Relaxed structures: Sr2Ca2Mg2P2BiSb

In Sr2Ca2Mg2P2BiSb, every Ca atom was replaced by Ba or Pb. Each began in the structure of Sr2Ca2Mg2P2BiSb, and the atoms and the lattice relaxed within its symmetry.

Sr2Ca2Mg2P2BiSb (Cm), relaxed in PBEsol (VASP):
{"group": "Cm", "cell": {"a": 16.634, "b": 4.425, "c": 7.654, "beta": 90.31}, "sites": [["Bi", "2a", 0.0729, 0.5, 0.0883], ["Ca", "2a", 0.0346, 0, 0.3794], ["Ca", "2a", 0.4629, 0.5, 0.8754], ["Mg", "2a", 0.0958, 0.5, 0.7041], ["Mg", "2a", 0.4037, 0, 0.2077], ["P", "2a", 0.165, 0, 0.6166], ["P", "2a", 0.3353, 0.5, 0.1179], ["Sb", "2a", 0.4288, 0, 0.5851], ["Sr", "2a", 0.2202, 0, 0.9927], ["Sr", "2a", 0.2808, 0.5, 0.4941]]}

Sr2Ba2Mg2P2BiSb (Cm), relaxed in r2SCAN (VASP):
{"group": "Cm", "cell": {"a": 17.021, "b": 4.552, "c": 8.523, "beta": 90.46}, "sites": [["Ba", "2a", 0.0508, 0, 0.1351], ["Ba", "2a", 0.4517, 0.5, 0.6322], ["Bi", "2a", 0.4314, 0, 0.9401], ["Mg", "2a", 0.1023, 0.5, 0.7832], ["Mg", "2a", 0.3984, 0, 0.2876], ["P", "2a", 0.1722, 0, 0.8558], ["P", "2a", 0.327, 0.5, 0.3566], ["Sb", "2a", 0.0673, 0.5, 0.4422], ["Sr", "2a", 0.2148, 0, 0.5031], ["Sr", "2a", 0.2842, 0.5, 0.0029]]}

Sr2Pb2Mg2P2BiSb (Cm), held on the lattice of Sr2Ca2Mg2P2BiSb, relaxed in PBEsol (VASP):
{"group": "Cm", "cell": {"a": 16.635, "b": 4.425, "c": 7.654, "beta": 90.31}, "sites": [["Bi", "2a", 0.4089, 0, 0.8922], ["Mg", "2a", 0.0864, 0.5, 0.78], ["Mg", "2a", 0.4154, 0, 0.288], ["P", "2a", 0.1584, 0, 0.884], ["P", "2a", 0.3421, 0.5, 0.3857], ["Pb", "2a", 0.0352, 0, 0.1236], ["Pb", "2a", 0.4674, 0.5, 0.6221], ["Sb", "2a", 0.0897, 0.5, 0.393], ["Sr", "2a", 0.2341, 0, 0.5321], ["Sr", "2a", 0.2625, 0.5, 0.0382]]}

Sr2Pb2Mg2P2BiSb (Cm), held on the lattice of Sr2Ca2Mg2P2BiSb, relaxed in r2SCAN (VASP):
{"group": "Cm", "cell": {"a": 16.873, "b": 4.444, "c": 7.753, "beta": 90.28}, "sites": [["Bi", "2a", 0.0946, 0.5, 0.1076], ["Mg", "2a", 0.0815, 0.5, 0.7176], ["Mg", "2a", 0.4161, 0, 0.2286], ["P", "2a", 0.1537, 0, 0.6203], ["P", "2a", 0.3458, 0.5, 0.1218], ["Pb", "2a", 0.0388, 0, 0.3668], ["Pb", "2a", 0.4597, 0.5, 0.8672], ["Sb", "2a", 0.4061, 0, 0.6101], ["Sr", "2a", 0.243, 0, 0.9577], ["Sr", "2a", 0.2606, 0.5, 0.4637]]}
